Relaxed structures: As2Te3

In As2Te3, one Te atom in 18 (site 1 of 3) was replaced by Ga or Mo. All runs used one cell of 30 atoms, in which the atoms and the lattice relaxed.

As2Te3 (C2/m), relaxed in rev-vdW-DF2 (VASP):
{"group": "C2/m", "cell": {"a": 14.432, "b": 4.065, "c": 9.921, "beta": 95.73}, "sites": [["As", "4i", 0.1162, 0, 0.4441], ["As", "4i", 0.2018, 0.5, 0.1415], ["Te", "4i", 0.0309, 0.5, 0.2847], ["Te", "4i", 0.1242, 0, 0.9639], ["Te", "4i", 0.2194, 0.5, 0.6606]]}

As2Te3 (C2/m), relaxed in r2SCAN+rVV10 (VASP):
{"group": "C2/m", "cell": {"a": 14.66, "b": 4.025, "c": 10.007, "beta": 94.76}, "sites": [["As", "4i", 0.1186, 0, 0.4387], ["As", "4i", 0.2051, 0.5, 0.1418], ["Te", "4i", 0.0358, 0.5, 0.2872], ["Te", "4i", 0.1281, 0, 0.9689], ["Te", "4i", 0.221, 0.5, 0.664]]}

Ga substituting for Te (site 1 of 3) in As2Te3 (C2/m), 1 in 18, relaxed in rev-vdW-DF2 (VASP):
30
Lattice="6.6647 -6.1673 -0.3013 -6.6647 -6.1673 0.3013 1.2149 0 -10.2304" pbc="T T T"
Te 6.537 -6.167 -10.217
Te -0.488 -8.18 -9.806
Te -0.488 -4.155 -9.806
As 3.73 -6.167 -8.889
As -3.119 -8.246 -8.698
As -3.119 -4.089 -8.698
Te 1.147 -10.265 -7.397
Te 1.266 -6.167 -7.435
Te 1.147 -2.069 -7.397
Te 4.651 -8.209 -6.749
Te 4.651 -4.126 -6.749
Te -2.026 -6.167 -6.522
As 2.131 -8.198 -5.721
As 2.131 -4.136 -5.721
As -4.533 -6.167 -5.476
As 5.657 -6.167 -4.905
As -0.895 -8.209 -4.477
As -0.895 -4.125 -4.477
Te 3.208 -6.167 -3.673
Te -3.393 -8.233 -3.365
Te -3.393 -4.102 -3.365
Te 0.05 -10.322 -2.752
Te 0.065 -6.167 -2.821
Te 0.05 -2.013 -2.752
As 4.292 -8.226 -1.655
As 4.292 -4.109 -1.655
As -2.638 -6.167 -1.49
Te 1.558 -8.185 -0.409
Te 1.558 -4.149 -0.409
Ga -4.91 -6.167 0.031

Ga substituting for Te (site 1 of 3) in As2Te3 (C2/m), 1 in 18, relaxed in r2SCAN+rVV10 (VASP):
30
Lattice="6.8859 -6.0884 -0.1187 -6.8859 -6.0884 0.1187 0.9759 0 -10.2099" pbc="T T T"
Te 6.877 -6.088 -10.227
Te -0.836 -8.118 -9.799
Te -0.836 -4.059 -9.799
As -3.459 -8.134 -8.827
As 3.391 -6.088 -8.828
As -3.459 -4.042 -8.827
Te 1.043 -10.136 -7.251
Te 1.157 -6.088 -7.299
Te 1.043 -2.04 -7.251
Te 4.566 -8.136 -6.662
Te -2.368 -6.088 -6.748
Te 4.566 -4.041 -6.662
As -4.769 -6.088 -5.681
As 2.122 -8.082 -5.612
As 2.122 -4.095 -5.612
As 5.485 -6.088 -5.07
As -1.095 -8.04 -4.429
As -1.095 -4.136 -4.429
Te 3.254 -6.088 -3.639
Te -3.535 -8.145 -3.308
Te -3.535 -4.031 -3.308
Te -0.12 -10.071 -2.911
Te -0.093 -6.088 -2.86
Te -0.12 -2.106 -2.911
As 4.574 -8.136 -1.509
As -2.949 -6.088 -1.539
As 4.574 -4.04 -1.509
Te 1.606 -8.07 -0.317
Te 1.606 -4.107 -0.317
Ga -5.08 -6.088 -0.007

Mo substituting for Te (site 1 of 3) in As2Te3 (C2/m), 1 in 18, spin-polarized, relaxed in rev-vdW-DF2 (VASP):
30
Lattice="6.637 -6.1822 -0.2809 -6.637 -6.1822 0.2809 1.1763 0 -10.1782" pbc="T T T"
Te 6.67 -6.182 -10.083
Te -0.527 -8.237 -9.639
Te -0.527 -4.128 -9.639
As -3.389 -7.926 -9.25
As -3.389 -4.439 -9.25
As 3.661 -6.182 -8.702
Te 1.254 -10.285 -7.259
Te 1.308 -6.182 -7.315
Te 1.254 -2.079 -7.259
Te 4.701 -8.247 -6.728
Te 4.701 -4.117 -6.728
Te -1.984 -6.182 -6.417
As 2.257 -8.233 -5.525
As 2.257 -4.131 -5.525
As -4.599 -6.182 -5.388
As 5.676 -6.182 -4.879
As -0.954 -8.064 -4.59
As -0.954 -4.3 -4.59
Te 3.243 -6.182 -3.622
Te -3.327 -8.315 -3.301
Te -3.327 -4.05 -3.301
Te -0.069 -6.182 -2.801
Te 0.154 -10.446 -2.65
Te 0.154 -1.918 -2.65
As 4.288 -8.292 -1.514
As 4.288 -4.073 -1.514
As -2.853 -6.182 -1.111
Mo -5.411 -6.182 -0.637
Te 1.544 -8.11 -0.403
Te 1.544 -4.254 -0.403
